Relaxed structures: Cu2Al2S3Te

In Cu2Al2S3Te, one S atom in 12 (site 1 of 2) was replaced by P, Se or I. All runs used one cell of 32 atoms, in which the atoms and the lattice relaxed.

Cu2Al2S3Te (C2), relaxed in r2SCAN+rVV10:
{"group": "C2", "cell": {"a": 12.036, "b": 5.458, "c": 5.463, "beta": 116.08}, "sites": [["Al", "4c", 0.1321, 0.5448, 0.4006], ["Cu", "4c", 0.1376, 0.0002, 0.8611], ["S", "2b", 0, 0.774, 0.5], ["S", "4c", 0.25, 0.7792, 0.2588], ["Te", "2a", 0, 0.2654, 0]]}

Cu2Al2S3Te (C2), relaxed in CAM-B3LYP:
{"group": "C2", "cell": {"a": 12.111, "b": 5.535, "c": 5.579, "beta": 116.17}, "sites": [["Al", "4c", 0.1321, 0.5422, 0.3993], ["Cu", "4c", 0.1348, 0.0031, 0.8618], ["S", "2b", 0, 0.7635, 0.5], ["S", "4c", 0.2499, 0.7796, 0.2694], ["Te", "2a", 0, 0.2744, 0]]}

P substituting for S (site 1 of 2) in Cu2Al2S3Te (C2), 1 in 12, spin-polarized, relaxed in r2SCAN:
32
Lattice="-2.4162 5.4464 4.9119 -2.4162 -5.4464 4.9119 12.1814 0 0.0583" pbc="T T T"
Cu 10.211 -0.004 0.733
S 2.405 -1.224 1.289
Al 6.748 0.289 2.042
S -1.208 -1.254 2.456
P 4.883 1.583 2.485
Al 3.018 0.289 2.928
Al 9.131 -2.495 3.012
Al 9.132 2.967 2.978
S 1.262 -3.931 3.641
S 7.36 -1.224 3.681
S 1.211 1.51 3.666
Cu -0.446 -0.004 4.238
Cu 5.67 2.714 4.241
Cu 5.684 -2.72 4.277
Te -2.385 -4.004 4.924
Te 3.67 -1.279 4.916
Te 9.734 1.443 4.959
Te 3.679 4.167 4.966
Cu 1.679 -2.732 5.641
Cu 7.74 -0.007 5.641
Cu 1.664 2.727 5.606
S 6.138 -3.936 6.216
S -0.02 -1.19 6.2
S 6.087 1.516 6.241
Al -1.783 -2.479 6.905
Al 4.308 0.235 6.912
Al -1.782 2.952 6.87
S -3.624 -1.227 7.368
S 2.466 1.48 7.397
Al 0.625 0.235 7.882
S 4.952 -1.19 8.594
Cu -2.807 -0.007 9.153

P substituting for S (site 1 of 2) in Cu2Al2S3Te (C2), 1 in 12, spin-polarized, relaxed in PBEsol:
32
Lattice="-2.3946 5.4067 4.8523 -2.3946 -5.4067 4.8523 12.1516 0 0.0967" pbc="T T T"
Cu 10.184 -0.008 0.764
S 2.423 -1.218 1.255
Al 6.732 0.297 2.046
S -1.197 -1.22 2.426
P 4.879 1.614 2.474
Al 3.025 0.297 2.902
Al 9.116 -2.474 3.01
Al 9.117 2.95 2.968
S 1.256 -3.907 3.635
S 7.334 -1.218 3.694
S 1.207 1.493 3.662
Cu 5.69 -2.709 4.244
Cu -0.427 -0.008 4.185
Cu 5.699 2.7 4.232
Te -2.359 -3.997 4.867
Te 3.674 -1.295 4.872
Te 9.722 1.409 4.934
Te 3.688 4.112 4.929
Cu 1.663 -2.707 5.569
Cu 7.73 -0.016 5.61
Cu 1.673 2.698 5.557
S 6.155 -3.913 6.139
S 0.012 -1.182 6.104
S 6.107 1.499 6.166
Al -1.755 -2.457 6.833
Al -1.754 2.932 6.791
Al 4.317 0.234 6.852
S -3.592 -1.191 7.278
S 2.484 1.497 7.327
Al 0.651 0.234 7.801
S 4.955 -1.182 8.549
Cu -2.762 -0.016 9.043

P substituting for S (site 1 of 2) in Cu2Al2S3Te (C2), 1 in 12, spin-polarized, relaxed in r2SCAN+rVV10:
32
Lattice="-2.4057 5.4245 4.8888 -2.4057 -5.4245 4.8888 12.1505 0 0.0691" pbc="T T T"
Cu 10.183 -0.007 0.74
S 2.404 -1.218 1.282
Al 6.73 0.291 2.04
S -1.203 -1.245 2.444
P 4.872 1.587 2.479
Al 3.014 0.291 2.918
Al 9.11 -2.484 3.008
Al 9.111 2.956 2.972
S 1.259 -3.915 3.631
S 7.341 -1.218 3.676
S 1.209 1.504 3.657
Cu -0.439 -0.007 4.218
Cu 5.668 2.704 4.235
Cu 5.677 -2.712 4.261
Te -2.374 -3.992 4.901
Te 3.665 -1.279 4.897
Te 9.713 1.432 4.945
Te 3.674 4.145 4.95
Cu 1.671 -2.72 5.612
Cu 7.721 -0.01 5.624
Cu 1.662 2.713 5.585
S 6.13 -3.921 6.19
S -0.012 -1.184 6.169
S 6.08 1.509 6.215
Al -1.771 2.94 6.839
Al -1.772 -2.468 6.875
Al 4.302 0.234 6.886
S -3.609 -1.217 7.333
S 2.467 1.479 7.368
Al 0.631 0.234 7.85
S 4.946 -1.184 8.566
Cu -2.788 -0.01 9.111

Se substituting for S (site 1 of 2) in Cu2Al2S3Te (C2), 1 in 12, relaxed in r2SCAN:
32
Lattice="-2.4279 5.4967 4.944 -2.4279 -5.4967 4.944 12.1178 0 -0.0017" pbc="T T T"
Cu 10.143 0.001 0.692
S 2.38 -1.239 1.284
Al 6.744 0.214 1.969
S -1.214 -1.265 2.472
Se 4.845 1.565 2.471
Al 9.076 -2.524 2.981
Al 2.946 0.214 2.973
Al 9.062 2.991 2.951
S 1.22 -3.975 3.634
S 7.31 -1.239 3.659
S 1.206 1.528 3.671
Cu 5.636 -2.752 4.253
Cu -0.453 0.001 4.25
Cu 5.692 2.839 4.378
Te 3.642 -1.285 4.939
Te 9.665 1.457 4.926
Te 3.62 4.212 4.947
Te -2.403 -4.039 4.96
Cu 1.57 -2.657 5.508
Cu 7.687 -0.013 5.629
Cu 1.626 2.745 5.634
S 6.056 -3.969 6.215
S -0.059 -1.192 6.233
S 6.042 1.522 6.252
Al -1.8 -2.506 6.935
Al 4.258 0.247 6.92
Al -1.814 2.973 6.905
S -3.642 -1.256 7.416
S 2.417 1.494 7.415
Al 0.576 0.247 7.91
S 4.893 -1.192 8.597
Cu -2.853 -0.013 9.201

Se substituting for S (site 1 of 2) in Cu2Al2S3Te (C2), 1 in 12, relaxed in PBEsol:
32
Lattice="-2.407 5.4627 4.887 -2.407 -5.4627 4.887 12.0769 0 0.0296" pbc="T T T"
Cu 10.104 -0.001 0.716
S 2.391 -1.236 1.245
Al 6.726 0.214 1.97
S -1.203 -1.228 2.444
Se 4.835 1.586 2.458
Al 2.944 0.214 2.946
Al 9.037 2.977 2.94
Al 9.054 -2.506 2.973
S 1.207 -3.954 3.629
S 7.279 -1.236 3.671
S 1.197 1.516 3.668
Cu 5.637 -2.742 4.219
Cu -0.434 -0.001 4.2
Cu 5.689 2.822 4.347
Te -2.379 -4.038 4.906
Te 3.646 -1.3 4.897
Te 9.642 1.425 4.898
Te 3.617 4.163 4.906
Cu 1.574 -2.641 5.457
Cu 7.668 -0.02 5.595
Cu 1.626 2.721 5.585
S 6.066 -3.947 6.136
S -0.03 -1.182 6.138
S 6.056 1.508 6.175
Al -1.791 2.957 6.83
Al -1.774 -2.486 6.863
Al 4.262 0.251 6.862
S -3.61 -1.221 7.331
S 2.428 1.514 7.345
Al 0.594 0.251 7.829
S 4.886 -1.182 8.552
Cu -2.812 -0.02 9.096

Se substituting for S (site 1 of 2) in Cu2Al2S3Te (C2), 1 in 12, relaxed in r2SCAN+rVV10:
32
Lattice="-2.4178 5.4761 4.9212 -2.4178 -5.4761 4.9212 12.081 0 0.005" pbc="T T T"
Cu 10.109 -0.001 0.695
S 2.377 -1.235 1.274
Al 6.723 0.215 1.966
S -1.209 -1.254 2.461
Se 4.832 1.567 2.463
Al 9.036 2.981 2.943
Al 9.051 -2.514 2.973
Al 2.94 0.215 2.96
S 1.215 -3.961 3.624
S 7.287 -1.235 3.652
S 1.201 1.522 3.661
Cu 5.624 -2.744 4.238
Cu -0.446 -0.001 4.232
Cu 5.681 2.828 4.362
Te -2.392 -4.03 4.938
Te 3.634 -1.285 4.919
Te 9.638 1.446 4.909
Te 3.611 4.191 4.928
Cu 1.565 -2.649 5.485
Cu 7.662 -0.016 5.608
Cu 1.621 2.732 5.61
S 6.044 -3.954 6.186
S -0.053 -1.186 6.202
S 6.031 1.515 6.223
Al -1.791 -2.495 6.905
Al 4.248 0.248 6.892
Al -1.805 2.962 6.874
S -3.627 -1.245 7.382
S 2.414 1.495 7.384
Al 0.579 0.248 7.877
S 4.881 -1.186 8.567
Cu -2.835 -0.016 9.16

Se substituting for S (site 1 of 2) in Cu2Al2S3Te (C2), 1 in 12, relaxed in HSE06:
32
Lattice="-2.4447 5.5275 5.0021 -2.4447 -5.5275 5.0021 12.1146 0 -0.0444" pbc="T T T"
Cu 10.147 0.005 0.662
S 2.36 -1.239 1.318
Al 6.736 0.212 1.959
S -1.222 -1.296 2.501
Se 4.835 1.553 2.479
Al 9.062 -2.544 2.983
Al 2.934 0.212 2.999
Al 9.05 3.001 2.955
S 1.222 -3.992 3.641
S 7.31 -1.239 3.64
S 1.205 1.543 3.677
Cu 5.609 -2.76 4.276
Cu -0.477 0.005 4.295
Cu 5.668 2.849 4.393
Te 9.645 1.485 4.943
Te -2.42 -4.043 5.017
Te 3.62 -1.273 4.978
Te 3.605 4.254 4.982
Cu 1.558 -2.678 5.567
Cu 7.672 -0.009 5.657
Cu 1.616 2.768 5.684
S 6.02 -3.985 6.283
S -0.095 -1.196 6.324
S 6.003 1.536 6.319
Al -1.825 -2.527 7.004
Al 4.232 0.242 6.97
Al -1.837 2.984 6.977
S -3.667 -1.288 7.503
S 2.39 1.479 7.481
Al 0.549 0.242 7.992
S 4.876 -1.196 8.638
Cu -2.891 -0.009 9.305

Se substituting for S (site 1 of 2) in Cu2Al2S3Te (C2), 1 in 12, relaxed in CAM-B3LYP:
32
Lattice="-2.4558 5.5523 5.0329 -2.4558 -5.5523 5.0329 12.1585 0 -0.0501" pbc="T T T"
Cu 10.207 0.017 0.662
S 2.357 -1.245 1.346
Al 6.761 0.207 1.966
S -1.228 -1.329 2.516
Se 4.851 1.527 2.491
Al 9.091 -2.56 2.995
Al 2.942 0.207 3.017
Al 9.08 3.009 2.972
S 1.237 -4.01 3.645
S 7.345 -1.245 3.637
S 1.218 1.548 3.676
Cu 5.603 -2.76 4.299
Cu -0.504 0.017 4.321
Cu 5.654 2.863 4.406
Te -2.435 -4.035 5.045
Te 3.63 -1.254 5.006
Te 9.682 1.517 4.971
Te 3.617 4.298 5.009
Cu 1.593 -2.689 5.609
Cu 7.725 0.006 5.688
Cu 1.644 2.792 5.717
S 6.029 -4.004 6.34
S -0.104 -1.208 6.38
S 6.01 1.542 6.371
Al -1.833 -2.544 7.044
Al 4.247 0.235 7.01
Al -1.844 2.993 7.021
S -3.684 -1.321 7.549
S 2.396 1.457 7.524
Al 0.544 0.235 8.039
S 4.895 -1.208 8.669
Cu -2.933 0.006 9.36

I substituting for S (site 1 of 2) in Cu2Al2S3Te (C2), 1 in 12, relaxed in r2SCAN:
32
Lattice="-2.4152 5.5133 4.9847 -2.4152 -5.5133 4.9847 12.2032 0 0.0723" pbc="T T T"
Cu 10.134 -0.08 0.809
S 2.399 -1.291 1.232
Al 7.093 -0.05 1.936
S -1.208 -1.293 2.492
I 4.894 1.439 2.529
Al 9.147 -2.537 3.058
Al 2.695 -0.05 3.121
Al 9.166 2.991 3.051
S 1.213 1.57 3.726
S 7.389 -1.291 3.825
Cu -0.346 -0.08 4.248
Cu 5.712 -2.813 4.318
Cu 1.295 -2.016 4.724
Te -2.417 -4.066 5.017
Te 9.79 1.448 5.025
Te 3.645 4.147 4.958
Te 3.728 -1.366 5.083
Cu 6.077 3.497 5.318
Cu 1.661 2.7 5.724
Cu 7.809 -0.027 5.751
S 6.16 -3.943 6.316
S -0.073 -1.167 6.339
S 6.154 1.475 6.402
Al -1.793 -2.522 6.991
Al 4.335 0.238 7.021
Al -1.774 2.977 6.984
S -3.623 -1.261 7.477
S 2.479 1.477 7.513
Al 0.622 0.238 8.005
S -1.196 1.475 8.625
S 5.031 -1.167 8.687
Cu -2.851 -0.027 9.276

I substituting for S (site 1 of 2) in Cu2Al2S3Te (C2), 1 in 12, relaxed in PBEsol:
32
Lattice="-2.3946 5.4777 4.9325 -2.3946 -5.4777 4.9325 12.1506 0 0.0964" pbc="T T T"
Cu 10.097 -0.071 0.824
S 2.407 -1.284 1.193
Al 7.06 -0.061 1.926
S -1.197 -1.256 2.466
I 4.878 1.438 2.514
Al 9.129 2.977 3.031
Al 9.112 -2.518 3.051
Al 2.696 -0.061 3.103
S 1.207 1.556 3.725
S 7.349 -1.284 3.836
Cu -0.341 -0.071 4.205
Cu 5.709 -2.804 4.28
Cu 1.306 -2.002 4.668
Te 3.634 4.087 4.901
Te -2.395 -4.06 4.971
Te 9.757 1.418 4.99
Te 3.727 -1.391 5.06
Cu 6.055 3.476 5.294
Cu 7.781 -0.032 5.715
Cu 1.653 2.674 5.681
S 6.154 -3.921 6.237
S -0.052 -1.151 6.251
S 6.161 1.463 6.326
Al -1.767 -2.501 6.931
Al -1.751 2.96 6.91
Al 4.332 0.248 6.965
S -3.592 -1.224 7.399
S 2.483 1.502 7.447
Al 0.635 0.248 7.929
S 5.019 -1.151 8.643
S -1.194 1.463 8.568
Cu -2.814 -0.032 9.179

I substituting for S (site 1 of 2) in Cu2Al2S3Te (C2), 1 in 12, relaxed in r2SCAN+rVV10:
32
Lattice="-2.405 5.4895 4.9623 -2.405 -5.4895 4.9623 12.1673 0 0.0794" pbc="T T T"
Cu 10.105 -0.079 0.811
S 2.395 -1.283 1.224
Al 7.07 -0.048 1.93
S -1.203 -1.284 2.481
I 4.881 1.449 2.521
Al 9.14 2.981 3.042
Al 9.122 -2.528 3.052
Al 2.692 -0.048 3.111
S 1.21 1.565 3.716
S 7.367 -1.283 3.817
Cu -0.342 -0.079 4.231
Cu 5.706 -2.809 4.299
Cu 1.301 -2.01 4.712
Te 3.63 4.122 4.941
Te -2.408 -4.054 4.997
Te 9.765 1.435 5.007
Te 3.727 -1.367 5.063
Cu 6.056 3.48 5.292
Cu 7.786 -0.028 5.73
Cu 1.652 2.68 5.705
S 6.148 -3.924 6.288
S -0.067 -1.159 6.31
S 6.142 1.469 6.371
Al -1.783 -2.509 6.962
Al 4.326 0.239 6.991
Al -1.764 2.962 6.952
S -3.608 -1.249 7.443
S 2.476 1.474 7.483
Al 0.626 0.239 7.976
S -1.19 1.469 8.595
S 5.019 -1.159 8.656
Cu -2.833 -0.028 9.236
